Tetragonal Zn4GeSi3Sb8 from first principles

Zn4GeSi3Sb8 was derived from Zn4GeSi3N8 (P-4; itself made from Ga3AlN4 by substitution) by replacing N by Sb.

How was it computed?
LDA: plane-wave DFT (VASP), gave the structure
HSE06@PBE: hybrid DFT (GPAW), at the LDA geometry
MACE-MPA-0+D3(BJ): machine-learned potential, relaxed for itself

Computing times, on virtual CPUs of a shared server
Method | k-points | One run
LDA (VASP) | 5×5×3 | not given
r2SCAN (VASP) | 5×5×3 | not given
HSE06@PBE (GPAW) | 3×3×2 | 7.6 min on 8 CPUs
MACE-MPA-0+D3(BJ) | n/a | under 1 s on 1 CPU
One run is the wall time to compute the 16-atom cell from scratch, at fixed geometry with those k-points, plus any analysis of its bands, orbitals and charges, which differs between methods.

Where are the atoms?
The crystal is tetragonal (P-4). Its primitive cell in fractional coordinates:
a, b, c = 6.003, 6.003, 11.884 Å; α, β, γ = 90°, 90°, 90°
Sb 0.2535 0.7468 0.3726
Sb 0.7465 0.2532 0.3726
Sb 0.2505 0.2495 0.1243
Sb 0.7495 0.7505 0.1243
Sb 0.2495 0.7495 0.8757
Sb 0.7505 0.2505 0.8757
Sb 0.2532 0.2535 0.6274
Sb 0.7468 0.7465 0.6274
Si 0.5 0 0.2488
Si 0.5 0.5 0
Si 0 0.5 0.7512
Zn 0 0 0
Zn 0 0.5 0.2485
Zn 0.5 0 0.7515
Zn 0.5 0.5 0.5
Ge 0 0 0.5

Zn has 4 Sb at 2.58 to 2.59 Å; Si has 4 Sb at 2.58 to 2.59 Å; Ge has 4 Sb at 2.63 Å.

What does the calculation predict?
Property | LDA | HSE06@PBE | MACE-MPA-0+D3(BJ)
Band gap (eV) | 0.15 | 0.75 | n/a
Formation energy (eV/atom) | 0.050 | n/a | 0.087
Volume per atom (Å³) | 26.77 | n/a | 27.52
Bulk modulus (GPa) | n/a | n/a | 58

What is known of its stability?
At 0 K, MACE-MPA-0+D3(BJ) finds no imaginary vibration in a supercell of 64 atoms. In LDA it is unstable against its elements.